Crystal record: Li2HgSiSeTe3 (P1)

Li2HgSiSeTe3 was built from Ag2HgSiSeTe3 (Cm) by rearranging the Si and Ag atoms into a pattern of space group P1, then replacing Ag by Li.

How was it computed?
We optimised the atoms and lattice with plane-wave PBEsol in VASP. We then ran the hybrid HSE06 (VASP) on the result. For comparison we relaxed it with the machine-learned potential PET-OMAD-S.

Computing times, on virtual CPUs of a shared AMD EPYC server
Method | k-points | One run
PBEsol (VASP) | 4×4×3 | 5.2 min on 4 CPUs
HSE06 (VASP) | 2×2×2 | 3.4 min on 16 CPUs
PET-OMAD-S | n/a | under 1 s on 1 CPU
One run is the wall time to compute the 16-atom cell from scratch, at fixed geometry with those k-points, plus any analysis of its bands, orbitals and charges, which differs between methods. Semilocal runs correct the energies, forces and stresses of HSE06 (VASP) for a coarse k-mesh, and a single run's time leaves them out.

An atom moved by 1.3 Å as the cell relaxed, so its bonds may not be those that it was built with. Spin-orbit coupling is left out of the properties listed below, though the crystal holds Hg and Te. The HSE06 k-mesh is coarse, which can put its gap about 0.1 eV off.

What does the calculation predict?
Band gap (eV): PBEsol gives 0.87, HSE06 gives 1.64
Formation energy (eV/atom): PBEsol gives −0.427, PET-OMAD-S gives −0.429
Volume per atom (Å³): PBEsol gives 28.62, PET-OMAD-S gives 28.57
Bulk modulus (GPa): PET-OMAD-S gives 17

In PBEsol the gap is indirect; the valence edge is mainly Te p and Se p.

What is known of its stability?
At 0 K, PET-OMAD-S finds no imaginary vibration in a supercell of 64 atoms.

Where are the atoms?
The crystal is triclinic, P1 (No. 1), with a = 7.045 Å, b = 7.297 Å, c = 9.251 Å, α = 87.9°, β = 85.2°, γ = 75.1°. Its sites are Si (0.279, 0.232, 0.724), (0.781, 0.251, 0.509); Li (0.756, 0.816, 0.257), (0.196, 0.751, 0.982), (0.296, 0.723, 0.483), (0.736, 0.302, 0.011); Se (0.433, 0.348, 0.517), (0.875, 0.960, 0.035); Te (0.335, 0.367, 0.955), (0.892, 0.900, 0.517), (0.414, 0.749, 0.208), (0.910, 0.399, 0.717), (0.889, 0.400, 0.277), (0.359, 0.877, 0.733); Hg (0.202, 0.107, 0.169), (0.725, 0.894, 0.813).